Relaxed structures from a DFT study of interstitial Cu in PbTiO3 (P4mm)

They can include metastable forms and reference structures, such as a clean host or a free molecule. Learned potentials proposed many of the starting structures, and made any amorphous part.

A periodic cell (CuO36Pb12Ti12, charge +2, net moment 1 μB), relaxed in DD-RSH-CAM:
61
Lattice="7.6846 -3.8423 4.4826 3.8423 7.6846 -4.4826 -3.8423 7.6846 4.4826" pbc="T T T"
O 3.858 5.78 -2.634
Cu 3.859 7.688 -2.634
Ti 5.831 5.713 -2.259
O 1.893 1.912 -0.698
O 1.853 5.684 -0.555
O 5.864 5.68 -0.552
O 1.87 9.695 -0.536
Pb 7.687 7.684 0.149
Pb 3.84 11.518 0.134
Pb 0.028 11.628 0.125
Pb 0.041 3.82 0.163
Pb 3.88 3.871 0.192
Pb 7.717 3.856 0.165
Pb 0.042 7.688 0.155
Pb 3.833 7.655 0.335
O 5.776 0.038 1.652
O 3.846 1.927 1.74
O 7.696 1.931 1.71
O 5.775 3.848 1.742
O 0.025 5.769 1.719
O 7.706 5.762 1.736
O 1.939 7.689 1.737
O 5.775 7.671 1.702
O 0.024 9.621 1.699
O 3.845 9.61 1.688
O 1.936 11.55 1.708
O 1.927 0.015 1.846
O 1.925 3.846 1.776
O 3.851 5.768 1.754
O 0.019 1.912 1.854
O 9.632 3.853 1.853
Ti 5.763 9.598 2.087
Ti 5.78 1.935 2.18
Ti 9.554 1.88 2.223
Ti 5.797 5.749 2.202
Ti 1.912 5.766 2.214
Ti 9.563 5.828 2.243
Ti 1.913 9.637 2.163
Ti 1.992 1.989 2.264
O 5.825 -1.935 3.766
O -1.94 5.801 3.821
O 5.825 9.665 3.796
O 5.801 1.9 3.89
O 1.918 5.79 3.928
O 5.808 5.775 3.913
O 1.933 9.649 3.871
O 2.002 1.976 3.975
Pb 3.878 3.86 4.532
Pb -0.062 7.741 4.622
Pb 3.827 7.733 4.6
O 5.779 -0.008 6.192
O 3.866 1.95 6.183
O 1.982 3.862 6.185
O 5.734 3.854 6.197
O 3.857 5.743 6.169
O -0.004 5.785 6.159
O 5.772 7.72 6.154
Ti 1.891 5.839 6.532
Ti 5.832 5.828 6.549
Ti 5.816 1.903 6.593
Pb 3.829 3.958 8.035

A periodic cell (CuO36Pb12Ti12, charge +1), relaxed in DD-RSH-CAM:
61
Lattice="7.6846 -3.8423 4.4826 3.8423 7.6846 -4.4826 -3.8423 7.6846 4.4826" pbc="T T T"
O 3.859 5.711 -2.721
Ti 5.807 5.746 -2.331
Cu 3.859 7.666 -2.035
O 1.872 1.903 -0.675
O 1.859 5.718 -0.636
O 5.848 5.728 -0.625
O 1.901 9.668 -0.618
Pb 0.018 3.886 0.136
Pb 7.693 3.864 0.144
Pb 0.039 7.691 0.149
Pb 7.677 7.701 0.142
Pb 3.851 11.51 0.142
Pb 0.026 11.572 0.138
Pb 3.864 3.892 0.156
Pb 3.848 7.693 0.456
O 1.978 0.016 1.721
O 5.768 0.01 1.664
O 7.684 1.914 1.656
O 0.017 1.951 1.699
O 3.859 1.954 1.676
O 1.938 3.867 1.707
O 5.785 3.865 1.709
O 9.577 3.859 1.73
O 0.015 5.771 1.717
O 7.695 5.791 1.691
O 5.779 7.696 1.735
O 0.014 9.624 1.706
O 3.858 9.608 1.741
O 1.954 11.528 1.686
O 3.858 5.779 1.754
O 1.934 7.694 1.752
Ti 5.778 1.935 2.133
Ti 9.586 1.907 2.14
Ti 1.967 1.963 2.16
Ti 5.813 5.748 2.193
Ti 1.905 5.751 2.205
Ti 9.594 5.809 2.16
Ti 1.901 9.649 2.185
Ti 5.804 9.643 2.152
O 5.838 -1.964 3.799
O 5.799 1.924 3.843
O -1.953 5.805 3.844
O 1.982 1.965 3.867
O 1.911 5.748 3.911
O 5.828 5.745 3.899
O 1.904 9.664 3.889
O 5.864 9.699 3.86
Pb 3.869 3.838 4.587
Pb -0.01 7.713 4.627
Pb 3.839 7.701 4.625
O 0.019 5.755 6.142
O 3.849 5.754 6.136
O 5.747 7.689 6.134
O 5.766 0.02 6.162
O 3.857 1.94 6.16
O 1.951 3.843 6.16
O 5.763 3.849 6.166
Ti 5.782 1.929 6.617
Ti 1.921 5.784 6.561
Ti 5.784 5.785 6.57
Pb 3.842 3.988 8.654
